Relaxed structures: Ti2TaZn6

In Ti2TaZn6, one Zn atom in 18 was replaced by Mg, Ag or Au. All runs used one cell of 27 atoms, in which the atoms and the lattice relaxed.

Ti2TaZn6 (P6/mmm), relaxed in HSE06:
{"group": "P6/mmm", "cell": {"a": 7.378, "c": 2.907}, "sites": [["Ta", "1a", 0, 0, 0], ["Ti", "2c", "1/3", "2/3", 0], ["Zn", "6k", 0, 0.3338, 0.5]]}

Ti2TaZn6 (P6/mmm), relaxed in HSE12s:
{"group": "P6/mmm", "cell": {"a": 7.409, "c": 2.902}, "sites": [["Ta", "1a", 0, 0, 0], ["Ti", "2c", "1/3", "2/3", 0], ["Zn", "6k", 0, 0.3337, 0.5]]}

Mg substituting for Zn in Ti2TaZn6 (P6/mmm), 1 in 18, relaxed in r2SCAN:
{"group": "Amm2", "cell": {"a": 8.723, "b": 12.726, "c": 7.361}, "sites": [["Mg", "2a", 0, 0, 0.3362], ["Ta", "2b", 0.5, 0, 0.9946], ["Ta", "4c", 0.1676, 0, 0.9953], ["Ti", "4e", 0.5, 0.1686, 0.5032], ["Ti", "8f", 0.1689, 0.1701, 0.5026], ["Zn", "2a", 0, 0, 0.672], ["Zn", "4c", 0.3257, 0, 0.6623], ["Zn", "4c", 0.3427, 0, 0.3336], ["Zn", "4d", 0, 0.1676, 0.832], ["Zn", "4d", 0, 0.1688, 0.1636], ["Zn", "8f", 0.3278, 0.1654, 0.1686], ["Zn", "8f", 0.3371, 0.1671, 0.833]]}

Mg substituting for Zn in Ti2TaZn6 (P6/mmm), 1 in 18, relaxed in PBEsol:
{"group": "Amm2", "cell": {"a": 8.646, "b": 12.674, "c": 7.331}, "sites": [["Mg", "2a", 0, 0, 0.3365], ["Ta", "2b", 0.5, 0, 0.9948], ["Ta", "4c", 0.1676, 0, 0.9951], ["Ti", "4e", 0.5, 0.1686, 0.503], ["Ti", "8f", 0.169, 0.1701, 0.5028], ["Zn", "2a", 0, 0, 0.6721], ["Zn", "4c", 0.3248, 0, 0.6623], ["Zn", "4c", 0.344, 0, 0.3337], ["Zn", "4d", 0, 0.1677, 0.8319], ["Zn", "4d", 0, 0.1688, 0.1635], ["Zn", "8f", 0.3267, 0.1654, 0.1686], ["Zn", "8f", 0.3381, 0.1671, 0.833]]}

Mg substituting for Zn in Ti2TaZn6 (P6/mmm), 1 in 18, relaxed in HSE06:
{"group": "Amm2", "cell": {"a": 8.71, "b": 12.86, "c": 7.437}, "sites": [["Mg", "2a", 0, 0, 0.3355], ["Ta", "2b", 0.5, 0, 0.9934], ["Ta", "4c", 0.1674, 0, 0.9946], ["Ti", "4e", 0.5, 0.1692, 0.5041], ["Ti", "8f", 0.1687, 0.1701, 0.5028], ["Zn", "2a", 0, 0, 0.671], ["Zn", "4c", 0.3257, 0, 0.6621], ["Zn", "4c", 0.3434, 0, 0.3332], ["Zn", "4d", 0, 0.1674, 0.8322], ["Zn", "4d", 0, 0.1683, 0.1639], ["Zn", "8f", 0.3273, 0.1648, 0.1688], ["Zn", "8f", 0.3369, 0.167, 0.8333]]}

Mg substituting for Zn in Ti2TaZn6 (P6/mmm), 1 in 18, relaxed in HSE12s:
{"group": "Amm2", "cell": {"a": 8.701, "b": 12.909, "c": 7.464}, "sites": [["Mg", "2a", 0, 0, 0.3352], ["Ta", "2b", 0.5, 0, 0.9937], ["Ta", "4c", 0.1673, 0, 0.9953], ["Ti", "4e", 0.5, 0.1691, 0.5039], ["Ti", "8f", 0.1687, 0.1698, 0.5025], ["Zn", "2a", 0, 0, 0.6711], ["Zn", "4c", 0.3267, 0, 0.6626], ["Zn", "4c", 0.3421, 0, 0.333], ["Zn", "4d", 0, 0.1673, 0.8324], ["Zn", "4d", 0, 0.1683, 0.1638], ["Zn", "8f", 0.3283, 0.1649, 0.1686], ["Zn", "8f", 0.3361, 0.1669, 0.8334]]}

Ag substituting for Zn in Ti2TaZn6 (P6/mmm), 1 in 18, relaxed in r2SCAN:
{"group": "Amm2", "cell": {"a": 8.685, "b": 12.717, "c": 7.369}, "sites": [["Ag", "2a", 0, 0, 0.3366], ["Ta", "2b", 0.5, 0, 0.0006], ["Ta", "4c", 0.1669, 0, 0.9965], ["Ti", "4e", 0.5, 0.1664, 0.4995], ["Ti", "8f", 0.167, 0.1683, 0.502], ["Zn", "2a", 0, 0, 0.6732], ["Zn", "4c", 0.3304, 0, 0.334], ["Zn", "4c", 0.3353, 0, 0.6657], ["Zn", "4d", 0, 0.1675, 0.8327], ["Zn", "4d", 0, 0.1696, 0.1627], ["Zn", "8f", 0.3334, 0.1671, 0.8329], ["Zn", "8f", 0.3347, 0.167, 0.1668]]}

Ag substituting for Zn in Ti2TaZn6 (P6/mmm), 1 in 18, relaxed in PBEsol:
{"group": "Amm2", "cell": {"a": 8.599, "b": 12.667, "c": 7.339}, "sites": [["Ag", "2a", 0, 0, 0.3362], ["Ta", "2b", 0.5, 0, 0.001], ["Ta", "4c", 0.1668, 0, 0.9971], ["Ti", "4e", 0.5, 0.1663, 0.4994], ["Ti", "8f", 0.1668, 0.168, 0.5017], ["Zn", "2a", 0, 0, 0.6732], ["Zn", "4c", 0.3296, 0, 0.3342], ["Zn", "4c", 0.3356, 0, 0.6659], ["Zn", "4d", 0, 0.1674, 0.8327], ["Zn", "4d", 0, 0.1699, 0.1628], ["Zn", "8f", 0.333, 0.1671, 0.8329], ["Zn", "8f", 0.3351, 0.1672, 0.1668]]}

Ag substituting for Zn in Ti2TaZn6 (P6/mmm), 1 in 18, relaxed in HSE06:
{"group": "Amm2", "cell": {"a": 8.679, "b": 12.853, "c": 7.444}, "sites": [["Ag", "2a", 0, 0, 0.3364], ["Ta", "2b", 0.5, 0, 0.0008], ["Ta", "4c", 0.1666, 0, 0.9968], ["Ti", "4e", 0.5, 0.1666, 0.4996], ["Ti", "8f", 0.1665, 0.1684, 0.5018], ["Zn", "2a", 0, 0, 0.6727], ["Zn", "4c", 0.3293, 0, 0.334], ["Zn", "4c", 0.3362, 0, 0.6664], ["Zn", "4d", 0, 0.1672, 0.8328], ["Zn", "4d", 0, 0.1691, 0.1629], ["Zn", "8f", 0.3324, 0.1669, 0.833], ["Zn", "8f", 0.3354, 0.1669, 0.1665]]}

Ag substituting for Zn in Ti2TaZn6 (P6/mmm), 1 in 18, relaxed in HSE12s:
{"group": "Amm2", "cell": {"a": 8.665, "b": 12.904, "c": 7.473}, "sites": [["Ag", "2a", 0, 0, 0.3364], ["Ta", "2b", 0.5, 0, 0.001], ["Ta", "4c", 0.1664, 0, 0.9969], ["Ti", "4e", 0.5, 0.1666, 0.4994], ["Ti", "8f", 0.1664, 0.1684, 0.5017], ["Zn", "2a", 0, 0, 0.6724], ["Zn", "4c", 0.3309, 0, 0.3339], ["Zn", "4c", 0.3352, 0, 0.6665], ["Zn", "4d", 0, 0.1671, 0.8327], ["Zn", "4d", 0, 0.1688, 0.163], ["Zn", "8f", 0.3334, 0.1667, 0.8331], ["Zn", "8f", 0.3344, 0.1668, 0.1665]]}

Au substituting for Zn in Ti2TaZn6 (P6/mmm), 1 in 18, relaxed in r2SCAN:
{"group": "Amm2", "cell": {"a": 8.68, "b": 12.715, "c": 7.37}, "sites": [["Au", "2a", 0, 0, 0.3364], ["Ta", "2b", 0.5, 0, 0.0033], ["Ta", "4c", 0.167, 0, 0.998], ["Ti", "4e", 0.5, 0.1649, 0.4978], ["Ti", "8f", 0.1663, 0.167, 0.5011], ["Zn", "2a", 0, 0, 0.6753], ["Zn", "4c", 0.3234, 0, 0.3343], ["Zn", "4c", 0.3392, 0, 0.6674], ["Zn", "4d", 0, 0.1672, 0.8332], ["Zn", "4d", 0, 0.1711, 0.1618], ["Zn", "8f", 0.3307, 0.1672, 0.8329], ["Zn", "8f", 0.3384, 0.1679, 0.1659]]}

Au substituting for Zn in Ti2TaZn6 (P6/mmm), 1 in 18, relaxed in PBEsol:
{"group": "Amm2", "cell": {"a": 8.605, "b": 12.661, "c": 7.338}, "sites": [["Au", "2a", 0, 0, 0.336], ["Ta", "2b", 0.5, 0, 0.0032], ["Ta", "4c", 0.1669, 0, 0.9984], ["Ti", "4e", 0.5, 0.1651, 0.498], ["Ti", "8f", 0.1661, 0.1668, 0.5008], ["Zn", "2a", 0, 0, 0.6753], ["Zn", "4c", 0.324, 0, 0.3345], ["Zn", "4c", 0.3388, 0, 0.6672], ["Zn", "4d", 0, 0.1672, 0.8332], ["Zn", "4d", 0, 0.1714, 0.1618], ["Zn", "8f", 0.3306, 0.1672, 0.8329], ["Zn", "8f", 0.3382, 0.1679, 0.1661]]}

Au substituting for Zn in Ti2TaZn6 (P6/mmm), 1 in 18, relaxed in HSE06:
{"group": "Amm2", "cell": {"a": 8.667, "b": 12.847, "c": 7.443}, "sites": [["Au", "2a", 0, 0, 0.3361], ["Ta", "2b", 0.5, 0, 0.0043], ["Ta", "4c", 0.1668, 0, 0.9993], ["Ti", "4e", 0.5, 0.1645, 0.4972], ["Ti", "8f", 0.1654, 0.1665, 0.5005], ["Zn", "2a", 0, 0, 0.675], ["Zn", "4c", 0.3222, 0, 0.3343], ["Zn", "4c", 0.3402, 0, 0.6685], ["Zn", "4d", 0, 0.1668, 0.8335], ["Zn", "4d", 0, 0.1708, 0.1623], ["Zn", "8f", 0.3292, 0.1669, 0.8329], ["Zn", "8f", 0.3395, 0.1682, 0.1652]]}

Au substituting for Zn in Ti2TaZn6 (P6/mmm), 1 in 18, relaxed in HSE12s:
{"group": "Amm2", "cell": {"a": 8.659, "b": 12.894, "c": 7.469}, "sites": [["Au", "2a", 0, 0, 0.3362], ["Ta", "2b", 0.5, 0, 0.0045], ["Ta", "4c", 0.1665, 0, 0.9993], ["Ti", "4e", 0.5, 0.1647, 0.4971], ["Ti", "8f", 0.165, 0.1665, 0.5004], ["Zn", "2a", 0, 0, 0.6746], ["Zn", "4c", 0.3238, 0, 0.3342], ["Zn", "4c", 0.3394, 0, 0.6686], ["Zn", "4d", 0, 0.1667, 0.8334], ["Zn", "4d", 0, 0.1704, 0.1626], ["Zn", "8f", 0.3306, 0.1668, 0.8329], ["Zn", "8f", 0.3383, 0.1681, 0.1652]]}
